Relaxed structures: BiIn2SbTe6

Biaxial strain was applied to BiIn2SbTe6 in the (001) plane. Positive strain is tensile. Indices refer to the conventional cell of the ordered crystal (Cm). On the hexagonal axes of the simpler crystal in which Sb and Bi aren't told apart, (001) is of the type {0001}. The atoms and the rest of the lattice relaxed, so that the only stress is the imposed one.

BiIn2SbTe6 (R3m), -2% biaxial strain in the (001) plane, relaxed in PBE+D3(BJ) (VASP):
{"group": "Cm", "cell": {"a": 7.318, "b": 4.224, "c": 20.178, "beta": 96.93}, "sites": [["Bi", "2a", 0.1994, 0, 0.5982], ["In", "2a", 0.2989, 0.5, 0.3964], ["In", "2a", 0.3011, 0, 0.903], ["Sb", "2a", 0.1991, 0.5, 0.0978], ["Te", "2a", 0.1063, 0, 0.3187], ["Te", "2a", 0.1086, 0.5, 0.8257], ["Te", "2a", 0.3943, 0, 0.1835], ["Te", "2a", 0.3961, 0.5, 0.6882], ["Te", "2a", 0.497, 0, 0.4907], ["Te", "2a", 0.4992, 0.5, 0.9978]]}

BiIn2SbTe6 (R3m), -1% biaxial strain in the (001) plane, relaxed in PBE+D3(BJ) (VASP):
{"group": "Cm", "cell": {"a": 7.393, "b": 4.267, "c": 19.944, "beta": 97.1}, "sites": [["Bi", "2a", 0.1996, 0, 0.5984], ["In", "2a", 0.2988, 0.5, 0.3959], ["In", "2a", 0.301, 0, 0.9029], ["Sb", "2a", 0.1992, 0.5, 0.0982], ["Te", "2a", 0.1062, 0, 0.3182], ["Te", "2a", 0.1086, 0.5, 0.8256], ["Te", "2a", 0.3944, 0, 0.1838], ["Te", "2a", 0.3962, 0.5, 0.6883], ["Te", "2a", 0.4969, 0, 0.4907], ["Te", "2a", 0.4991, 0.5, 0.9981]]}

BiIn2SbTe6 (R3m), +1% biaxial strain in the (001) plane, relaxed in PBE+D3(BJ) (VASP):
{"group": "Cm", "cell": {"a": 7.542, "b": 4.353, "c": 19.43, "beta": 97.49}, "sites": [["Bi", "2a", 0.1998, 0, 0.5988], ["In", "2a", 0.2984, 0.5, 0.3945], ["In", "2a", 0.3008, 0, 0.9025], ["Sb", "2a", 0.1997, 0.5, 0.0992], ["Te", "2a", 0.1057, 0, 0.3167], ["Te", "2a", 0.1082, 0.5, 0.8254], ["Te", "2a", 0.395, 0, 0.1846], ["Te", "2a", 0.3965, 0.5, 0.6888], ["Te", "2a", 0.4965, 0, 0.4905], ["Te", "2a", 0.4993, 0.5, 0.999]]}

BiIn2SbTe6 (R3m), +2% biaxial strain in the (001) plane, relaxed in PBE+D3(BJ) (VASP):
{"group": "Cm", "cell": {"a": 7.617, "b": 4.396, "c": 19.158, "beta": 97.68}, "sites": [["Bi", "2a", 0.1999, 0, 0.5992], ["In", "2a", 0.298, 0.5, 0.3938], ["In", "2a", 0.3007, 0, 0.9023], ["Sb", "2a", 0.2002, 0.5, 0.0997], ["Te", "2a", 0.1052, 0, 0.3157], ["Te", "2a", 0.108, 0.5, 0.8251], ["Te", "2a", 0.3954, 0, 0.1852], ["Te", "2a", 0.3965, 0.5, 0.6892], ["Te", "2a", 0.4963, 0, 0.4904], ["Te", "2a", 0.4998, 0.5, 0.9994]]}

BiIn2SbTe6 (R3m), +2% biaxial strain in the (001) plane, other dimensions held, relaxed in PBE+D3(BJ) (VASP):
{"group": "Cm", "cell": {"a": 7.617, "b": 4.396, "c": 19.702, "beta": 97.47}, "sites": [["Bi", "2a", 0.1997, 0, 0.5976], ["In", "2a", 0.2994, 0.5, 0.3951], ["In", "2a", 0.3003, 0, 0.9032], ["Sb", "2a", 0.1992, 0.5, 0.0983], ["Te", "2a", 0.1072, 0, 0.3192], ["Te", "2a", 0.1083, 0.5, 0.8279], ["Te", "2a", 0.3941, 0, 0.1822], ["Te", "2a", 0.3956, 0.5, 0.6858], ["Te", "2a", 0.4968, 0, 0.4911], ["Te", "2a", 0.4994, 0.5, 0.9996]]}
